Relaxed structures: HfTaSi2

Films of HfTaSi2 with (11-20) faces were cut to different thicknesses. Each has the bulk's composition, and bare surfaces. Indices refer to the conventional cell of the ordered crystal (R-3m). On the cubic axes of the simpler crystal in which Hf and Ta aren't told apart, (11-20) is of the type {110}. The in-plane lattice was held at the bulk's, and all atoms relaxed.

The (11-20) surface of HfTaSi2 (R-3m), 5.5 Å film, relaxed in PBEsol (VASP):
12
Lattice="6.3956 0 0 -2.0976 5.9872 0 0 0 16.6627" pbc="T T F"
Si 0.948 1.484 6.308
Si 3.35 4.504 6.308
Hf 3.198 0 6.565
Ta -1.049 2.994 6.846
Ta 0 0 8.331
Si 4.269 1.396 8.331
Hf 2.149 2.994 8.331
Si 0.029 4.592 8.331
Ta -1.049 2.994 9.817
Hf 3.198 0 10.098
Si 0.948 1.484 10.354
Si 3.35 4.504 10.354

The (11-20) surface of HfTaSi2 (R-3m), 7.3 Å film, relaxed in PBEsol (VASP):
16
Lattice="6.3956 0 0 -2.0976 5.9872 0 0 0 18.4941" pbc="T T F"
Si 0.939 1.526 6.216
Si 3.359 4.461 6.216
Hf 3.198 0 6.843
Ta -1.049 2.994 6.962
Ta 0 0 8.078
Hf 2.149 2.994 8.115
Si 4.331 1.506 8.591
Si -0.033 4.481 8.591
Si 1.016 1.487 9.903
Si 3.282 4.5 9.903
Hf 3.198 0 10.379
Ta -1.049 2.994 10.416
Ta 0 0 11.532
Hf 2.149 2.994 11.651
Si 4.408 1.467 12.278
Si -0.11 4.52 12.278
